Relaxed structures: TaWS2Se2

In TaWS2Se2, every W atom was replaced by Nb, Sn or Re. Each began in the structure of TaWS2Se2, and the atoms and the lattice relaxed within its symmetry.

TaWS2Se2 (P3m1), relaxed in optB88-vdW (CP2K):
{"group": "P3m1", "cell": {"a": 3.339, "c": 12.838}, "sites": [["S", "1b", "1/3", "2/3", 0.6201], ["S", "1c", "2/3", "1/3", 0.3825], ["Se", "1b", "1/3", "2/3", 0.8703], ["Se", "1c", "2/3", "1/3", 0.1264], ["Ta", "1b", "1/3", "2/3", 0.2629], ["W", "1c", "2/3", "1/3", 0.7379]]}

TaNbS2Se2 (P3m1), relaxed in r2SCAN+D3(BJ) (our DFT code):
{"group": "P3m1", "cell": {"a": 3.391, "c": 12.568}, "sites": [["Nb", "1c", "2/3", "1/3", 0.7365], ["S", "1b", "1/3", "2/3", 0.6176], ["S", "1c", "2/3", "1/3", 0.3822], ["Se", "1b", "1/3", "2/3", 0.873], ["Se", "1c", "2/3", "1/3", 0.1275], ["Ta", "1b", "1/3", "2/3", 0.2633]]}

TaNbS2Se2 (P3m1), relaxed in rVV10 (our DFT code):
{"group": "P3m1", "cell": {"a": 3.437, "c": 12.649}, "sites": [["Nb", "1c", "2/3", "1/3", 0.7357], ["S", "1b", "1/3", "2/3", 0.6163], ["S", "1c", "2/3", "1/3", 0.3836], ["Se", "1b", "1/3", "2/3", 0.8742], ["Se", "1c", "2/3", "1/3", 0.1261], ["Ta", "1b", "1/3", "2/3", 0.264]]}

TaNbS2Se2 (P3m1), relaxed in r2SCAN+rVV10 (VASP):
{"group": "P3m1", "cell": {"a": 3.404, "c": 12.647}, "sites": [["Nb", "1c", "2/3", "1/3", 0.7365], ["S", "1b", "1/3", "2/3", 0.6174], ["S", "1c", "2/3", "1/3", 0.3816], ["Se", "1b", "1/3", "2/3", 0.8729], ["Se", "1c", "2/3", "1/3", 0.1283], ["Ta", "1b", "1/3", "2/3", 0.2634]]}

TaNbS2Se2 (P3m1), relaxed in HSE06+D3(BJ) (our DFT code):
{"group": "P3m1", "cell": {"a": 3.336, "c": 12.079}, "sites": [["Nb", "1c", "2/3", "1/3", 0.7366], ["S", "1b", "1/3", "2/3", 0.613], ["S", "1c", "2/3", "1/3", 0.3874], ["Se", "1b", "1/3", "2/3", 0.8782], ["Se", "1c", "2/3", "1/3", 0.1216], ["Ta", "1b", "1/3", "2/3", 0.2631]]}

TaSnS2Se2 (P3m1), unstable to distortion according to a learned potential, relaxed in r2SCAN+D3(BJ) (our DFT code):
{"group": "P3m1", "cell": {"a": 3.513, "c": 12.525}, "sites": [["S", "1b", "1/3", "2/3", 0.6117], ["S", "1c", "2/3", "1/3", 0.3785], ["Se", "1b", "1/3", "2/3", 0.8797], ["Se", "1c", "2/3", "1/3", 0.1289], ["Sn", "1c", "2/3", "1/3", 0.7387], ["Ta", "1b", "1/3", "2/3", 0.2624]]}

TaSnS2Se2 (P3m1), unstable to distortion according to a learned potential, relaxed in rVV10 (our DFT code):
{"group": "P3m1", "cell": {"a": 3.573, "c": 12.496}, "sites": [["S", "1b", "1/3", "2/3", 0.607], ["S", "1c", "2/3", "1/3", 0.381], ["Se", "1b", "1/3", "2/3", 0.884], ["Se", "1c", "2/3", "1/3", 0.1274], ["Sn", "1c", "2/3", "1/3", 0.7368], ["Ta", "1b", "1/3", "2/3", 0.2638]]}

TaSnS2Se2 (P3m1), unstable to distortion according to a learned potential, relaxed in r2SCAN+rVV10 (VASP):
{"group": "P3m1", "cell": {"a": 3.517, "c": 12.571}, "sites": [["S", "1b", "1/3", "2/3", 0.612], ["S", "1c", "2/3", "1/3", 0.3785], ["Se", "1b", "1/3", "2/3", 0.8792], ["Se", "1c", "2/3", "1/3", 0.1291], ["Sn", "1c", "2/3", "1/3", 0.7386], ["Ta", "1b", "1/3", "2/3", 0.2625]]}

TaSnS2Se2 (P3m1), unstable to distortion according to a learned potential, relaxed in HSE06+D3(BJ) (our DFT code):
{"group": "P3m1", "cell": {"a": 3.465, "c": 12.079}, "sites": [["S", "1b", "1/3", "2/3", 0.6089], ["S", "1c", "2/3", "1/3", 0.3821], ["Se", "1b", "1/3", "2/3", 0.885], ["Se", "1c", "2/3", "1/3", 0.1232], ["Sn", "1c", "2/3", "1/3", 0.7396], ["Ta", "1b", "1/3", "2/3", 0.2613]]}

TaReS2Se2 (P3m1), unstable to distortion according to a learned potential, relaxed in r2SCAN+D3(BJ) (our DFT code):
{"group": "P3m1", "cell": {"a": 3.35, "c": 12.24}, "sites": [["Re", "1c", "2/3", "1/3", 0.7406], ["S", "1b", "1/3", "2/3", 0.626], ["S", "1c", "2/3", "1/3", 0.3829], ["Se", "1b", "1/3", "2/3", 0.8714], ["Se", "1c", "2/3", "1/3", 0.1197], ["Ta", "1b", "1/3", "2/3", 0.2593]]}

TaReS2Se2 (P3m1), unstable to distortion according to a learned potential, relaxed in rVV10 (our DFT code):
{"group": "P3m1", "cell": {"a": 3.4, "c": 12.328}, "sites": [["Re", "1c", "2/3", "1/3", 0.7399], ["S", "1b", "1/3", "2/3", 0.6242], ["S", "1c", "2/3", "1/3", 0.3842], ["Se", "1b", "1/3", "2/3", 0.8731], ["Se", "1c", "2/3", "1/3", 0.1185], ["Ta", "1b", "1/3", "2/3", 0.2599]]}

TaReS2Se2 (P3m1), unstable to distortion according to a learned potential, relaxed in HSE06+D3(BJ) (our DFT code):
{"group": "P3m1", "cell": {"a": 3.288, "c": 11.767}, "sites": [["Re", "1c", "2/3", "1/3", 0.7409], ["S", "1b", "1/3", "2/3", 0.6211], ["S", "1c", "2/3", "1/3", 0.3882], ["Se", "1b", "1/3", "2/3", 0.878], ["Se", "1c", "2/3", "1/3", 0.1133], ["Ta", "1b", "1/3", "2/3", 0.2585]]}

TaReS2Se2 (P3m1), unstable to distortion according to a learned potential, relaxed in optB88-vdW (CP2K):
{"group": "P3m1", "cell": {"a": 3.381, "c": 12.419}, "sites": [["Re", "1c", "2/3", "1/3", 0.7388], ["S", "1b", "1/3", "2/3", 0.6242], ["S", "1c", "2/3", "1/3", 0.3837], ["Se", "1b", "1/3", "2/3", 0.8707], ["Se", "1c", "2/3", "1/3", 0.1215], ["Ta", "1b", "1/3", "2/3", 0.2611]]}
